Relaxed structures: NbRu2IrO8

In NbRu2IrO8 at 10 GPa, every Nb atom was replaced by Mo or Ta. Each began in the structure of NbRu2IrO8, and the atoms and the lattice relaxed at 10 GPa within its symmetry.

NbRu2IrO8 (Imm2), at 10 GPa, relaxed in r2SCAN:
{"group": "Imm2", "cell": {"a": 6.369, "b": 6.484, "c": 6.108}, "sites": [["Ir", "2b", 0, 0.5, 0.7529], ["Nb", "2a", 0, 0, 0.9993], ["O", "4c", 0.1919, 0.5, 0.5004], ["O", "4c", 0.1986, 0.5, 0.0017], ["O", "4d", 0, 0.1985, 0.755], ["O", "4d", 0, 0.2008, 0.2446], ["Ru", "2a", 0, 0, 0.4974], ["Ru", "2b", 0, 0.5, 0.247]]}

MoRu2IrO8 (Imm2), at 10 GPa, relaxed in r2SCAN:
{"group": "Imm2", "cell": {"a": 6.379, "b": 6.499, "c": 5.993}, "sites": [["Ir", "2b", 0, 0.5, 0.7532], ["Mo", "2a", 0, 0, 0.0199], ["O", "4c", 0.1989, 0.5, 0.5005], ["O", "4c", 0.1994, 0.5, 0.9992], ["O", "4d", 0, 0.1902, 0.7568], ["O", "4d", 0, 0.2095, 0.2382], ["Ru", "2a", 0, 0, 0.4892], ["Ru", "2b", 0, 0.5, 0.2485]]}

MoRu2IrO8 (Imm2), at 10 GPa, relaxed in PBEsol:
{"group": "Imm2", "cell": {"a": 6.371, "b": 6.492, "c": 5.941}, "sites": [["Ir", "2b", 0, 0.5, 0.7527], ["Mo", "2a", 0, 0, 0.022], ["O", "4c", 0.1988, 0.5, 0.4999], ["O", "4c", 0.1999, 0.5, 0.999], ["O", "4d", 0, 0.1906, 0.7551], ["O", "4d", 0, 0.2116, 0.2408], ["Ru", "2a", 0, 0, 0.487], ["Ru", "2b", 0, 0.5, 0.2488]]}

TaRu2IrO8 (Imm2), at 10 GPa, relaxed in r2SCAN:
{"group": "Imm2", "cell": {"a": 6.36, "b": 6.477, "c": 6.127}, "sites": [["Ir", "2b", 0, 0.5, 0.7532], ["O", "4c", 0.1925, 0.5, 0.5006], ["O", "4c", 0.1981, 0.5, 0.0016], ["O", "4d", 0, 0.1975, 0.7554], ["O", "4d", 0, 0.1999, 0.2441], ["Ru", "2a", 0, 0, 0.4975], ["Ru", "2b", 0, 0.5, 0.2466], ["Ta", "2a", 0, 0, 0.9993]]}

TaRu2IrO8 (Imm2), at 10 GPa, relaxed in PBEsol:
{"group": "Imm2", "cell": {"a": 6.355, "b": 6.48, "c": 6.068}, "sites": [["Ir", "2b", 0, 0.5, 0.7535], ["O", "4c", 0.1915, 0.5, 0.4998], ["O", "4c", 0.1994, 0.5, 0.0021], ["O", "4d", 0, 0.1986, 0.7545], ["O", "4d", 0, 0.2016, 0.2446], ["Ru", "2a", 0, 0, 0.4972], ["Ru", "2b", 0, 0.5, 0.2462], ["Ta", "2a", 0, 0, 0.001]]}
